Computed properties of Ag2Au3Zn (P4/mmm)

This crystal was modelled from Mg2Pd3Zn (P4/mmm) by replacing Mg by Ag, then replacing Pd by Au.

How was it computed?
r2SCAN: meta-GGA DFT (our DFT code), gave the structure
HSE06: hybrid DFT (our DFT code), relaxed for itself
PBEsol: plane-wave DFT (our DFT code), relaxed for itself
PET-OMat-S: machine-learned potential, relaxed for itself

Computing times, on virtual CPUs of a shared AMD EPYC server
Method | k-points | One run
r2SCAN (our DFT code) | 13×13×4 | 90 s on 1 CPU
PBEsol (our DFT code) | 13×13×4 | 50 s on 1 CPU
MS-B86bl (VASP) | 13×13×4 | not given
r2SCAN+rVV10 (our DFT code) | 13×13×4 | 30 s on 1 CPU
HSE06 (our DFT code) | 11×11×3 | 35 s on 6 CPUs
HISS+SOC (our DFT code) | 11×11×3 | 74 s on 16 CPUs
PET-OMat-S | n/a | under 1 s on 1 CPU
One run is the wall time to compute the 6-atom cell from scratch, at fixed geometry with those k-points, plus any analysis of its bands, orbitals and charges, which differs between methods.

HSE06 tends to make a metal's bands too wide and its moments too large, so a GGA is often nearer to measurement. The density of states is a broadened average over interpolated bands, and can be 20% or more from the value at the Fermi level itself.

What does the calculation predict?
Property | r2SCAN | HSE06 | PBEsol | PET-OMat-S
Formation energy (eV/atom) | −0.132 | −0.129 | −0.123 | −0.133
Volume per atom (Å³) | 16.79 | 17.00 | 16.29 | 17.30
Bulk modulus (GPa) | n/a | 117 | 145 | 111
Density of states at E_F (states/eV per atom) | 0.26 | 0.23 | 0.28 | n/a
Shear modulus (GPa) | n/a | 26 | 32 | 21
Debye temperature from elasticity (K) | n/a | 178 | 195 | 161
Highest phonon at Γ (cm⁻¹) | 171 | 167 | 180 | 162

It has no band gap in r2SCAN. It has none in HSE06 or HISS+SOC either.

What is known of its stability?
At 0 K, r2SCAN finds no imaginary vibration at the zone centre.

Where are the atoms?
The crystal is tetragonal (P4/mmm). Its primitive cell in POSCAR format:
Ag2Au3Zn
1.0
2.9083 0 0
0 2.9083 0
0 0 11.9104
Ag Zn Au
2 1 3
Direct
0 0 0.1734
0 0 0.8266
0 0 0.5
0.5 0.5 0
0.5 0.5 0.3503
0.5 0.5 0.6497